Relaxed structures: KZnF3

In KZnF3, a fraction x of the K atoms was replaced by Tl. Every composition used one cell of 10 atoms with 2 of these sites, and the atoms and the lattice relaxed.

KZnF3 (Pm-3m), relaxed in TM (VASP):
{"group": "Pm-3m", "cell": {"a": 4.052}, "sites": [["F", "3c", 0, 0.5, 0.5], ["K", "1a", 0, 0, 0], ["Zn", "1b", 0.5, 0.5, 0.5]]}

KTlZn2F6 (Fm-3m), relaxed in PBEsol (Quantum ESPRESSO):
{"group": "Fm-3m", "cell": {"a": 8.165}, "sites": [["F", "24d", 0, 0.25, 0.25], ["K", "4b", 0, 0, 0.5], ["Tl", "4a", 0, 0, 0], ["Zn", "8c", 0.25, 0.25, 0.25]]}

KTlZn2F6 (Fm-3m), relaxed in TM (VASP):
{"group": "Fm-3m", "cell": {"a": 8.182}, "sites": [["F", "24d", 0, 0.25, 0.25], ["K", "4b", 0, 0, 0.5], ["Tl", "4a", 0, 0, 0], ["Zn", "8c", 0.25, 0.25, 0.25]]}

KTlZn2F6 (Fm-3m), relaxed in optB88-vdW (SIESTA):
{"group": "Fm-3m", "cell": {"a": 8.267}, "sites": [["F", "24d", 0, 0.25, 0.25], ["K", "4b", 0, 0, 0.5], ["Tl", "4a", 0, 0, 0], ["Zn", "8c", 0.25, 0.25, 0.25]]}

TlZnF3 (Pm-3m), relaxed in optB88-vdW (SIESTA):
{"group": "Pm-3m", "cell": {"a": 4.176}, "sites": [["F", "3c", 0, 0.5, 0.5], ["Tl", "1a", 0, 0, 0], ["Zn", "1b", 0.5, 0.5, 0.5]]}
